Relaxed structures: Mg2Cd2Zn8O11Cl

A second Cl atom was put on O sites at different distances from the first, in Cl-doped MgCdZn4O6. All runs used one cell of 24 atoms, in which the atoms and the lattice relaxed.

Mg2Cd2Zn8O11Cl (P1), relaxed in PBEsol:
24
Lattice="5.4423 -3.3329 -0.0183 -5.4427 -3.3337 0.0241 -0.0446 1.6754 -8.6883" pbc="T T T"
Zn -0.051 -3.324 -7.695
O -2.045 0.005 -7.671
Zn -0.038 0.007 -7.698
O -2.058 -3.332 -7.632
O -4.799 -1.659 -6.763
O 0.649 -1.657 -6.78
Zn 2.654 -1.69 -6.817
Zn -2.799 -1.639 -6.848
O -2.01 -1.638 -5.058
O 3.436 -1.676 -5.045
Mg -0.063 -4.968 -4.883
Mg -0.068 -1.683 -4.886
Cd -2.988 -3.314 -4.196
O 0.513 -3.323 -3.902
O 0.329 0.008 -3.855
Cd 2.759 -3.334 -3.827
Zn 0.372 -3.33 -1.964
Zn 0.017 0.001 -1.868
Cl -2.017 -3.345 -1.822
O 3.457 -3.332 -1.73
O 0.676 -4.996 -0.924
O 0.682 -1.666 -0.929
Zn 2.611 -4.767 -0.718
Zn 2.613 -1.909 -0.692

MgCdZn4O5Cl (P1), close pair, relaxed in PBEsol:
24
Lattice="5.4898 -3.4168 0.004 -5.4853 -3.4098 0 -0.0831 1.713 -8.97" pbc="T T T"
Zn -0.081 0.051 -7.985
O -2.111 -3.404 -7.89
Zn -0.101 -3.444 -7.937
O -2.098 0.006 -7.921
O -4.861 -1.697 -7.079
Zn -2.839 -1.68 -7.105
O 0.608 -1.696 -7.128
Zn 2.631 -1.726 -7.063
Mg -0.155 -5.288 -5.282
O -2.092 -1.67 -5.279
O 3.396 -1.732 -5.258
Mg -0.161 -1.519 -5.322
Cd -3.033 -3.399 -4.392
O 0.227 0 -4.052
Cl 0.513 -3.394 -3.906
Cd 3.149 -3.421 -3.874
Cl -2.08 -3.419 -1.879
Zn 0.028 -0.001 -1.943
O 3.502 -3.417 -1.709
Zn 0.264 -3.422 -1.423
O 0.701 -5.203 -0.897
O 0.711 -1.635 -0.917
Zn 2.66 -4.868 -0.685
Zn 2.671 -1.971 -0.667

MgCdZn4O5Cl (P1), far pair, relaxed in PBEsol:
24
Lattice="5.5823 -3.4118 -0.0387 -5.572 -3.3949 0.0265 -0.0308 1.6871 -8.8128" pbc="T T T"
Zn -0.121 0.273 -8.05
Zn -0.136 -3.713 -8.041
O -2.097 -3.393 -7.804
O -2.085 -0.044 -7.817
Zn -2.828 -1.697 -6.913
Cl 0.69 -1.722 -6.872
Zn 3.162 -1.747 -6.943
O -4.885 -1.715 -6.848
O -2.163 -1.679 -5.061
O 3.621 -1.735 -5.101
Mg 0.008 -5.091 -4.922
Mg -0.284 -1.721 -4.559
Cd -3.062 -3.478 -4.255
O 0.469 -3.417 -3.921
Cd 2.744 -3.361 -3.887
O 0.366 0.013 -3.873
Zn 0.408 -3.422 -1.969
Zn -0.002 0.025 -1.917
Cl -2.032 -3.392 -1.83
O 3.57 -3.4 -1.767
O 0.743 -5.12 -0.99
O 0.729 -1.691 -1.009
Zn 2.692 -4.852 -0.787
Zn 2.675 -1.957 -0.772
